Relaxed structures: Ga5Ge

Films of Ga5Ge were cut with (010) or (100) faces. Each has the bulk's composition, and bare surfaces. The in-plane lattice was held at the bulk's, and all atoms relaxed.

Ga5Ge (Cmmm), relaxed in PBEsol (our DFT code):
{"group": "Cmmm", "cell": {"a": 4.676, "b": 11.903, "c": 3.858}, "sites": [["Ga", "2a", 0, 0, 0], ["Ga", "4i", 0, 0.3328, 0], ["Ga", "4j", 0, 0.1655, 0.5], ["Ge", "2c", 0, 0.5, 0.5]]}

Ga5Ge (Cmmm), relaxed in LDA (GPAW):
{"group": "Cmmm", "cell": {"a": 4.633, "b": 11.785, "c": 3.831}, "sites": [["Ga", "2a", 0, 0, 0], ["Ga", "4i", 0, 0.3327, 0], ["Ga", "4j", 0, 0.1656, 0.5], ["Ge", "2c", 0, 0.5, 0.5]]}

The (010) surface of Ga5Ge (Cmmm), 11.9 Å film, relaxed in r2SCAN (our DFT code):
12
Lattice="3.8719 0 0 0 4.7894 0 0 0 22.9305" pbc="T T F"
Ga 1.936 2.395 6.396
Ga 0 0 6.564
Ge 1.936 0 8.51
Ga 0 2.395 8.499
Ga 1.936 2.395 10.437
Ga 0 0 10.451
Ga 1.936 0 12.493
Ga 0 2.395 12.479
Ga 0 0 14.432
Ge 1.936 2.395 14.421
Ga 0 2.395 16.366
Ga 1.936 0 16.535

The (010) surface of Ga5Ge (Cmmm), 11.9 Å film, relaxed in PBEsol (our DFT code):
12
Lattice="3.8578 0 0 0 4.6778 0 0 0 22.9305" pbc="T T F"
Ga 1.929 2.339 6.361
Ga 0 0 6.457
Ge 1.929 0 8.461
Ga 0 2.339 8.476
Ga 0 0 10.438
Ga 1.929 2.339 10.457
Ga 1.929 0 12.474
Ga 0 2.339 12.492
Ga 0 0 14.455
Ge 1.929 2.339 14.47
Ga 0 2.339 16.474
Ga 1.929 0 16.569

The (010) surface of Ga5Ge (Cmmm), 11.9 Å film, relaxed in LDA (GPAW):
12
Lattice="3.8309 0 0 0 4.6349 0 0 0 22.9305" pbc="T T F"
Ga 1.915 2.317 6.423
Ga 0 0 6.51
Ge 1.915 0 8.5
Ga 0 2.317 8.5
Ga 0 0 10.457
Ga 1.915 2.317 10.46
Ga 1.915 0 12.471
Ga 0 2.317 12.474
Ga 0 0 14.431
Ge 1.915 2.317 14.43
Ga 0 2.317 16.42
Ga 1.915 0 16.507

The (100) surface of Ga5Ge (Cmmm), 11.7 Å film, relaxed in r2SCAN (our DFT code):
30
Lattice="11.7478 0 0 0 3.8719 0 0 0 22.3565" pbc="T T F"
Ga 5.874 0 6.309
Ga 1.929 0 6.419
Ga 9.819 0 6.419
Ge 0 1.936 6.471
Ga 3.892 1.936 6.484
Ga 7.855 1.936 6.484
Ge 5.874 1.936 8.542
Ga 0 0 8.659
Ga 1.949 1.936 8.776
Ga 9.799 1.936 8.776
Ga 3.942 0 8.852
Ga 7.806 0 8.852
Ga 1.915 0 11.178
Ga 5.874 0 11.178
Ga 9.832 0 11.178
Ge 0 1.936 11.178
Ga 3.934 1.936 11.178
Ga 7.814 1.936 11.178
Ga 3.942 0 13.504
Ga 7.806 0 13.504
Ga 1.949 1.936 13.581
Ga 9.799 1.936 13.581
Ga 0 0 13.698
Ge 5.874 1.936 13.815
Ga 1.929 0 15.938
Ga 9.819 0 15.938
Ge 0 1.936 15.885
Ga 3.892 1.936 15.873
Ga 7.855 1.936 15.873
Ga 5.874 0 16.047

The (100) surface of Ga5Ge (Cmmm), 11.7 Å film, relaxed in PBEsol (our DFT code):
30
Lattice="11.901 0 0 0 3.8578 0 0 0 22.3565" pbc="T T F"
Ga 1.956 0 6.531
Ga 5.95 0 6.45
Ga 9.944 0 6.531
Ge 0 1.929 6.631
Ga 3.966 1.929 6.55
Ga 7.935 1.929 6.55
Ge 5.95 1.929 8.692
Ga 0 0 8.799
Ga 1.984 1.929 8.846
Ga 9.916 1.929 8.846
Ga 3.983 0 8.863
Ga 7.918 0 8.863
Ga 1.976 0 11.178
Ga 5.95 0 11.178
Ga 9.925 0 11.178
Ge 0 1.929 11.178
Ga 3.986 1.929 11.178
Ga 7.915 1.929 11.178
Ga 3.983 0 13.493
Ga 7.918 0 13.493
Ga 1.984 1.929 13.51
Ga 9.916 1.929 13.51
Ga 0 0 13.558
Ge 5.95 1.929 13.665
Ge 0 1.929 15.725
Ga 1.956 0 15.825
Ga 9.944 0 15.825
Ga 3.966 1.929 15.806
Ga 7.935 1.929 15.806
Ga 5.95 0 15.906

The (100) surface of Ga5Ge (Cmmm), 11.7 Å film, relaxed in LDA (GPAW):
30
Lattice="11.7804 0 0 0 3.8309 0 0 0 22.3565" pbc="T T F"
Ga 5.89 0 6.491
Ga 1.941 0 6.576
Ga 9.839 0 6.576
Ga 3.927 1.915 6.589
Ga 7.853 1.915 6.589
Ge 0 1.915 6.669
Ge 5.89 1.915 8.719
Ga 0 0 8.826
Ga 3.942 0 8.88
Ga 7.838 0 8.88
Ga 1.965 1.915 8.869
Ga 9.815 1.915 8.869
Ga 1.962 0 11.178
Ga 5.89 0 11.178
Ga 9.818 0 11.178
Ge 0 1.915 11.178
Ga 3.948 1.915 11.178
Ga 7.832 1.915 11.178
Ga 0 0 13.53
Ga 3.942 0 13.476
Ga 7.838 0 13.476
Ga 1.965 1.915 13.488
Ga 9.815 1.915 13.488
Ge 5.89 1.915 13.638
Ge 0 1.915 15.687
Ga 1.941 0 15.78
Ga 9.839 0 15.78
Ga 3.927 1.915 15.767
Ga 7.853 1.915 15.767
Ga 5.89 0 15.866
